Relaxed structures: Mo3Se4

In Mo3Se4, one Mo atom in 12 was replaced by Ag or Cd. All runs used one cell of 28 atoms, in which the atoms and the lattice relaxed.

Mo3Se4 (R-3), relaxed in LDA (CP2K):
{"group": "R-3", "cell": {"a": 9.413, "c": 11.109}, "sites": [["Mo", "18f", 0.0194, 0.1718, 0.3943], ["Se", "6c", 0, 0, 0.213], ["Se", "18f", 0.002, 0.3744, 0.2478]]}

Ag substituting for Mo in Mo3Se4 (R-3), 1 in 12, relaxed in r2SCAN (our DFT code) (doubtful: the k-mesh, or the interpolation on it, may be too coarse):
28
Lattice="4.9235 -2.8475 7.4792 -4.9057 -2.8609 7.4625 -0.0203 -5.5792 -7.4236" pbc="T T T"
Se 0.105 -5.826 -5.015
Ag -0.756 -4.064 -3.165
Mo -0.879 -6.918 -3.002
Mo 1.568 -5.75 -2.978
Se -1.707 -8.07 -0.853
Se 2.961 -5.893 -0.846
Se -1.231 -2.887 -0.782
Mo 0.647 -6.968 -0.695
Mo -1.55 -5.465 -0.662
Mo 0.883 -4.333 -0.692
Se -0.022 -5.611 1.343
Se 3.039 -5.16 2.785
Se -1.937 -3.106 2.838
Se -1.205 -8.538 2.926
Se -3.189 -6.037 4.645
Se 1.899 -8.277 4.747
Se 1.246 -2.754 4.671
Se 0.013 -5.702 6.176
Mo -0.883 -6.937 8.215
Mo 1.564 -5.836 8.171
Mo -0.618 -4.317 8.238
Se 1.252 -8.398 8.375
Se -2.989 -5.369 8.405
Se 1.737 -3.234 8.392
Mo 0.639 -7.018 10.453
Mo -1.542 -5.527 10.52
Mo 0.967 -4.402 10.524
Se -0.045 -5.631 12.519

Ag substituting for Mo in Mo3Se4 (R-3), 1 in 12, relaxed in PBEsol (our DFT code):
28
Lattice="4.8485 -2.7939 7.3897 -4.7776 -2.7714 7.3516 -0.016 -5.451 -7.3286" pbc="T T T"
Se 0.125 -5.672 -4.997
Ag -0.673 -3.939 -3.125
Mo -0.88 -6.747 -2.979
Mo 1.588 -5.645 -2.973
Se -1.706 -7.879 -0.859
Se 2.95 -5.821 -0.849
Se -1.147 -2.75 -0.789
Mo -1.542 -5.301 -0.657
Mo 0.921 -4.221 -0.66
Mo 0.649 -6.869 -0.644
Se -0.024 -5.494 1.357
Se 2.921 -5.072 2.743
Se -1.857 -3.083 2.792
Se -1.115 -8.286 2.855
Se -2.978 -5.86 4.605
Se 1.209 -2.741 4.627
Se 1.868 -8.025 4.679
Se 0.048 -5.54 6.052
Mo 1.609 -5.717 8.048
Mo -0.863 -6.779 8.077
Mo -0.575 -4.15 8.087
Se 1.23 -8.244 8.275
Se -2.923 -5.178 8.311
Se 1.795 -3.151 8.284
Mo 0.656 -6.89 10.339
Mo -1.516 -5.373 10.403
Mo 1.008 -4.29 10.389
Se -0.01 -5.511 12.388

Ag substituting for Mo in Mo3Se4 (R-3), 1 in 12, relaxed in HSE06 (our DFT code):
28
Lattice="4.8383 -2.8164 7.4495 -4.9052 -2.8796 7.4693 -0.0209 -5.5628 -7.4104" pbc="T T T"
Se 0.083 -5.84 -4.982
Ag -0.792 -4.052 -3.181
Mo -0.896 -6.915 -2.995
Mo 1.542 -5.735 -2.954
Se -1.731 -8.031 -0.848
Se 2.918 -5.879 -0.837
Se -1.25 -2.891 -0.792
Mo 0.615 -6.931 -0.715
Mo -1.568 -5.443 -0.652
Mo 0.869 -4.316 -0.694
Se -0.041 -5.596 1.317
Se 2.956 -5.103 2.742
Se -1.931 -3.127 2.841
Se -1.243 -8.532 2.939
Se 1.818 -8.231 4.739
Se -3.255 -6.061 4.65
Se 1.22 -2.738 4.664
Se -0.064 -5.691 6.182
Mo -0.938 -6.913 8.214
Mo 1.482 -5.822 8.163
Mo -0.656 -4.319 8.247
Se 1.176 -8.367 8.357
Se -3.029 -5.345 8.391
Se 1.672 -3.232 8.394
Mo 0.566 -7.003 10.424
Mo -1.583 -5.522 10.496
Mo 0.936 -4.398 10.526
Se -0.102 -5.589 12.481

Ag substituting for Mo in Mo3Se4 (R-3), 1 in 12, relaxed in LDA (CP2K):
28
Lattice="4.8293 -2.7764 7.3353 -4.7345 -2.7392 7.287 -0.0153 -5.4249 -7.2781" pbc="T T T"
Se 0.132 -5.627 -4.991
Ag -0.657 -3.912 -3.112
Mo -0.866 -6.702 -2.968
Mo 1.588 -5.609 -2.961
Se -1.704 -7.838 -0.865
Se 2.952 -5.796 -0.851
Se -1.134 -2.717 -0.799
Mo -1.528 -5.27 -0.658
Mo 0.92 -4.196 -0.652
Mo 0.653 -6.831 -0.636
Se -0.024 -5.465 1.367
Se 2.893 -5.058 2.724
Se -1.087 -8.22 2.815
Se -1.824 -3.063 2.76
Se 1.866 -7.954 4.631
Se -2.914 -5.801 4.566
Se 1.207 -2.733 4.597
Se 0.056 -5.492 5.973
Mo -0.841 -6.734 8.003
Mo 1.614 -5.679 7.977
Mo -0.557 -4.112 8.01
Se 1.239 -8.208 8.212
Se -2.901 -5.126 8.245
Se 1.815 -3.117 8.219
Mo 0.675 -6.846 10.264
Mo -1.488 -5.335 10.324
Mo 1.021 -4.256 10.312
Se 0.009 -5.472 12.315

Cd substituting for Mo in Mo3Se4 (R-3), 1 in 12, relaxed in r2SCAN (our DFT code) (doubtful: the k-mesh, or the interpolation on it, may be too coarse):
28
Lattice="5.0031 -2.9411 7.5578 -4.8298 -2.864 7.4761 -0.0191 -5.5969 -7.441" pbc="T T T"
Se 0.155 -5.893 -5.008
Cd -0.772 -3.954 -3.283
Mo -0.838 -6.933 -2.935
Mo 1.596 -5.793 -2.945
Se -1.636 -8.13 -0.812
Se 3.035 -5.94 -0.846
Mo 0.724 -7.032 -0.66
Mo -1.461 -5.515 -0.655
Mo 0.941 -4.4 -0.678
Se -1.177 -2.933 -0.74
Se 1.804 -8.874 1.031
Se 0.02 -5.666 1.369
Se 3.018 -5.21 2.782
Se -1.112 -8.615 2.94
Se -1.914 -3.114 2.871
Se -3.01 -6.072 4.686
Se 1.292 -2.79 4.704
Se 1.994 -8.458 4.857
Se 0.156 -5.727 6.23
Mo -0.736 -6.992 8.262
Mo 1.661 -5.898 8.278
Mo -0.508 -4.36 8.26
Se -2.862 -5.437 8.437
Se 1.373 -8.486 8.466
Mo 0.747 -7.118 10.531
Mo -1.427 -5.586 10.556
Mo 1.035 -4.514 10.578
Se 0.04 -5.785 12.584

Cd substituting for Mo in Mo3Se4 (R-3), 1 in 12, relaxed in PBEsol (our DFT code):
28
Lattice="4.9021 -2.843 7.4452 -4.7357 -2.7707 7.3661 -0.0192 -5.4614 -7.3498" pbc="T T T"
Se 0.174 -5.76 -5.02
Cd -0.701 -3.867 -3.23
Mo -0.861 -6.766 -2.952
Mo 1.605 -5.672 -2.959
Se 2.993 -5.847 -0.852
Se -1.662 -7.917 -0.832
Se -1.11 -2.773 -0.749
Mo 0.693 -6.9 -0.63
Mo -1.493 -5.326 -0.643
Mo 0.965 -4.253 -0.647
Se 1.834 -8.629 0.995
Se 0 -5.522 1.373
Se 2.89 -5.08 2.719
Se -1.849 -3.077 2.81
Se -1.055 -8.322 2.869
Se -2.881 -5.865 4.621
Se 1.229 -2.765 4.655
Se 1.906 -8.15 4.778
Se 0.162 -5.557 6.094
Mo -0.78 -6.806 8.1
Mo 1.68 -5.739 8.117
Mo -0.503 -4.172 8.12
Se 1.305 -8.28 8.329
Se -2.842 -5.212 8.333
Mo 0.717 -6.933 10.39
Mo -1.455 -5.397 10.442
Mo 1.053 -4.339 10.446
Se 0.028 -5.589 12.438

Cd substituting for Mo in Mo3Se4 (R-3), 1 in 12, relaxed in LDA (CP2K):
28
Lattice="4.886 -2.8277 7.3899 -4.7008 -2.7416 7.304 -0.0166 -5.4301 -7.2962" pbc="T T T"
Se 0.184 -5.715 -5.014
Cd -0.687 -3.836 -3.212
Mo -0.845 -6.721 -2.941
Mo 1.609 -5.633 -2.948
Se 2.995 -5.818 -0.851
Se -1.095 -2.738 -0.751
Mo 0.697 -6.856 -0.622
Mo -1.483 -5.295 -0.639
Mo 0.963 -4.223 -0.637
Se 1.855 -8.565 0.982
Se -0.002 -5.49 1.385
Se 2.864 -5.064 2.701
Se -1.031 -8.252 2.832
Se -1.821 -3.059 2.78
Se -2.827 -5.807 4.587
Se 1.226 -2.759 4.624
Se 1.906 -8.082 4.734
Se 0.173 -5.515 6.018
Se -1.645 -2.444 6.459
Mo -0.759 -6.761 8.032
Mo 1.684 -5.701 8.046
Mo -0.487 -4.139 8.046
Se 1.311 -8.246 8.27
Se -2.825 -5.163 8.273
Mo 0.733 -6.89 10.317
Mo -1.433 -5.359 10.367
Mo 1.06 -4.308 10.365
Se 0.042 -5.553 12.367
